Ba4CaTe5 (I4/mmm)

This crystal was derived from Ba4SrTe5 (I4/mmm) by replacing Sr by Ca.

How was it computed?
Our DFT code relaxed the cell in HSE06, with our DFT code's soft PAW datasets, plane waves to 420 eV, Gaussian smearing of 0.02 eV, and energies, forces and stresses corrected to twice the k-points along each axis by r2SCAN's change. That geometry also served for rSCAN (VASP). A copy was also relaxed with r2SCAN (our DFT code) and the machine-learned potential PET-OMat-S.

Computing times, on virtual CPUs of a shared AMD EPYC server
Method | k-points | One run
HSE06 (our DFT code) | 3×3×3 | 74 s on 2 CPUs
r2SCAN (our DFT code) | 5×5×5 | 1.7 min on 1 CPU
rSCAN (VASP) | 5×5×5 | not given
DD-RSH-CAM (our DFT code) | 3×3×3 | 88 s on 2 CPUs
PET-OMat-S | n/a | under 1 s on 1 CPU
One run is the wall time to compute the 10-atom cell from scratch, at fixed geometry with those k-points, plus any analysis of its bands, orbitals and charges, which differs between methods. One run of DD-RSH-CAM (our DFT code) leaves out the run for its permittivity. Semilocal runs correct the energies, forces and stresses of HSE06 (our DFT code) for a coarse k-mesh, and a single run's time leaves them out.

Spin-orbit coupling is left out of the properties listed below, though the crystal holds Te. The HSE06 k-mesh is coarse, which can put its gap about 0.05 eV off.

What does the calculation predict?
Property | Method and value
Band gap (eV) | HSE06 gives 2.24, r2SCAN gives 1.90, rSCAN gives 1.85
Formation energy (eV/atom) | HSE06 gives −1.974, r2SCAN gives −2.044, PET-OMat-S gives −1.733
Volume per atom (Å³) | HSE06 gives 41.68, r2SCAN gives 41.98, PET-OMat-S gives 42.46
Bulk modulus (GPa) | PET-OMat-S gives 29
Harmonic-mean hole mass (m_e) | r2SCAN gives 0.45
Shear modulus (GPa) | PET-OMat-S gives 17
Debye temperature from elasticity (K) | PET-OMat-S gives 178

In HSE06 the gap is nearly direct.

What is known of its stability?
At 0 K, HSE06 finds no imaginary vibration at the zone centre.

Where are the atoms?
Tetragonal, I4/mmm (No. 139), with a = 4.914 Å, c = 34.520 Å
Ca 2a (0, 0, 0)
Te 2b (0, 0, 1/2), 4e (0, 0, 0.0944), 4e (0, 0, 0.3003)
Ba 4e (0, 0, 0.1981), 4e (0, 0, 0.4026)

Ba has 6 Te at 3.36 to 3.58 Å; Ca has 6 Te at 3.26 to 3.47 Å.